Hexagonal Ti4GaC2Bi from first principles

The starting structure is that of Ti2CGe (P6_3/mmc), with Ge replaced by equal parts of Ga and Bi in one ordered arrangement.

VASP relaxed the cell in PBE, with PBE PAW potentials (C, Ti_sv, Ga_d, Bi_d), a 520 eV cutoff, Gaussian smearing of 0.1 eV. A copy was also relaxed with the machine-learned potential PET-OMat-S and RPBE (GPAW).

Computing times, on virtual CPUs of a shared server
Method | k-points | One run
PBE (VASP) | 13×13×3 | not given
RPBE (GPAW) | 13×13×3 | 2.1 min on 2 CPUs
r2SCAN (GPAW) | 13×13×3 | 3 min on 4 CPUs
PET-OMat-S | n/a | under 1 s on 1 CPU
One run is the wall time to compute the 8-atom cell from scratch, at fixed geometry with those k-points, plus any analysis of its bands, orbitals and charges, which differs between methods.

The density of states is a broadened average over interpolated bands, and can be 20% or more from the value at the Fermi level itself. The formation energy's elemental references include diamond-cubic C. The k-mesh alone can make changes of about 3% in the density of states, so its trend here is hardly resolved.

data_Ti4GaC2Bi
_symmetry_space_group_name_H-M 'P-6m2'
_symmetry_Int_Tables_number 187
_cell_length_a 3.187
_cell_length_b 3.187
_cell_length_c 13.612
_cell_angle_alpha 90
_cell_angle_beta 90
_cell_angle_gamma 120
loop_
_atom_site_label
_atom_site_fract_x
_atom_site_fract_y
_atom_site_fract_z
C1 0 0 0.2574
Ti1 0.6667 0.3333 0.3393
Ti2 0.3333 0.6667 0.1779
Ga1 0.3333 0.6667 0.5
Bi1 0.6667 0.3333 0

Property | Method and value
Formation energy (eV/atom) | PBE gives −0.656, PET-OMat-S gives −0.643
Volume per atom (Å³) | PBE gives 14.97, PET-OMat-S gives 15.01, RPBE gives 15.29
Bulk modulus (GPa) | PET-OMat-S gives 117
Density of states at E_F (states/eV per atom) | PBE gives 0.48, RPBE gives 0.49

It has no band gap in PBE, and the states at the Fermi level are mainly Ti d.

At 0 K, PET-OMat-S finds no imaginary vibration in a supercell of 32 atoms.